Relaxed structures: Al2B3N5

A uniaxial stress strained Al2B3N5 along [0001]. Positive strain is tensile. Indices refer to the conventional cell of the ordered crystal (R3m). On the cubic axes of the simpler crystal in which B and Al aren't told apart, [0001] is of the type <111>. The atoms and the rest of the lattice relaxed, so that the only stress is the imposed one.

Al2B3N5 (R3m), -1.5% uniaxial strain along [0001], relaxed in PBEsol (VASP):
{"group": "R3m", "cell": {"a": 2.79, "c": 33.789}, "sites": [["Al", "3a", 0, 0, 0.4052], ["Al", "3a", 0, 0, 0.9954], ["B", "3a", 0, 0, 0.1988], ["B", "3a", 0, 0, 0.5922], ["B", "3a", 0, 0, 0.8053], ["N", "3a", 0, 0, 0.1539], ["N", "3a", 0, 0, 0.3511], ["N", "3a", 0, 0, 0.5472], ["N", "3a", 0, 0, 0.7607], ["N", "3a", 0, 0, 0.9403]]}

Al2B3N5 (R3m), +1.5% uniaxial strain along [0001], relaxed in PBEsol (VASP):
{"group": "R3m", "cell": {"a": 2.778, "c": 34.818}, "sites": [["Al", "3a", 0, 0, 0.4052], ["Al", "3a", 0, 0, 0.9952], ["B", "3a", 0, 0, 0.1986], ["B", "3a", 0, 0, 0.5918], ["B", "3a", 0, 0, 0.8052], ["N", "3a", 0, 0, 0.1541], ["N", "3a", 0, 0, 0.3515], ["N", "3a", 0, 0, 0.5472], ["N", "3a", 0, 0, 0.7612], ["N", "3a", 0, 0, 0.9402]]}

Al2B3N5 (R3m), +3% uniaxial strain along [0001], relaxed in PBEsol (VASP):
{"group": "R3m", "cell": {"a": 2.773, "c": 35.333}, "sites": [["Al", "3a", 0, 0, 0.4052], ["Al", "3a", 0, 0, 0.9951], ["B", "3a", 0, 0, 0.1985], ["B", "3a", 0, 0, 0.5916], ["B", "3a", 0, 0, 0.8052], ["N", "3a", 0, 0, 0.1541], ["N", "3a", 0, 0, 0.3516], ["N", "3a", 0, 0, 0.5471], ["N", "3a", 0, 0, 0.7614], ["N", "3a", 0, 0, 0.9401]]}

Al2B3N5 (R3m), +3% uniaxial strain along [0001], other dimensions held, relaxed in PBEsol (VASP):
{"group": "R3m", "cell": {"a": 2.783, "c": 35.333}, "sites": [["Al", "3a", 0, 0, 0.0048], ["Al", "3a", 0, 0, 0.5948], ["B", "3a", 0, 0, 0.1948], ["B", "3a", 0, 0, 0.4084], ["B", "3a", 0, 0, 0.8016], ["N", "3a", 0, 0, 0.0599], ["N", "3a", 0, 0, 0.2387], ["N", "3a", 0, 0, 0.4529], ["N", "3a", 0, 0, 0.6484], ["N", "3a", 0, 0, 0.8459]]}
